Relaxed structures: Pt3Ni4

The amount of Pd in Pt3Ni4 was varied, by putting it in place of one Ni atom (site 2 of 4) in cells of 28 and 7 atoms. In each cell the atoms and the lattice relaxed.

Pd substituting for Ni (site 2 of 4) in Pt3Ni4 (R3m), 6.25% Pd, spin-polarized, relaxed in PBEsol:
{"group": "R3m", "cell": {"a": 5.32, "c": 44.097}, "sites": [["Ni", "3a", 0, 0, 0.5672], ["Ni", "3a", 0, 0, 0.716], ["Ni", "3a", 0, 0, 0.8563], ["Ni", "9b", 0.0017, 0.5008, 0.5662], ["Ni", "9b", 0.1667, 0.3334, 0.4797], ["Ni", "9b", 0.1678, 0.3356, 0.0496], ["Ni", "9b", 0.1743, 0.3486, 0.191], ["Pd", "3a", 0, 0, 0.1476], ["Pt", "3a", 0, 0, 0.0024], ["Pt", "3a", 0, 0, 0.2805], ["Pt", "3a", 0, 0, 0.4312], ["Pt", "9b", 0.0002, 0.5001, 0.0022], ["Pt", "9b", 0.0016, 0.5008, 0.4302], ["Pt", "9b", 0.1669, 0.3338, 0.6142]]}

Pd substituting for Ni (site 2 of 4) in Pt3Ni4 (R3m), 6.25% Pd, spin-polarized, relaxed in r2SCAN:
{"group": "R3m", "cell": {"a": 5.359, "c": 44.567}, "sites": [["Ni", "3a", 0, 0, 0.0672], ["Ni", "3a", 0, 0, 0.2161], ["Ni", "3a", 0, 0, 0.3564], ["Ni", "9b", 0.0024, 0.5012, 0.0664], ["Ni", "9b", 0.1667, 0.3335, 0.9796], ["Ni", "9b", 0.1681, 0.3362, 0.5494], ["Ni", "9b", 0.1756, 0.3511, 0.691], ["Pd", "3a", 0, 0, 0.6477], ["Pt", "3a", 0, 0, 0.5029], ["Pt", "3a", 0, 0, 0.7801], ["Pt", "3a", 0, 0, 0.9311], ["Pt", "9b", 0, 0.5, 0.5026], ["Pt", "9b", 0.0014, 0.5007, 0.93], ["Pt", "9b", 0.1668, 0.3337, 0.1138]]}

Pd substituting for Ni (site 2 of 4) in Pt3Ni4 (R3m), 25% Pd, spin-polarized, relaxed in PBEsol:
7
Lattice="-2.6848 0 0 1.3424 -2.3251 0 1.3424 0.775 14.8771" pbc="T T T"
Pt 0 -1.55 2.322
Ni -1.342 -0.775 4.406
Ni 0 0 6.253
Pd 0 -1.55 8.322
Pt 1.342 -0.775 10.668
Ni 0 0 12.736
Pt 0 -1.55 14.802

Pd substituting for Ni (site 2 of 4) in Pt3Ni4 (R3m), 25% Pd, spin-polarized, relaxed in r2SCAN:
7
Lattice="-2.7049 0 0 1.3525 -2.3425 0 1.3525 0.7808 15.025" pbc="T T T"
Pt 0 -1.562 2.361
Ni -1.352 -0.781 4.451
Ni 0 0 6.307
Pd 0 -1.562 8.398
Pt 1.352 -0.781 10.79
Ni 0 0 12.858
Pt 0 -1.562 14.934
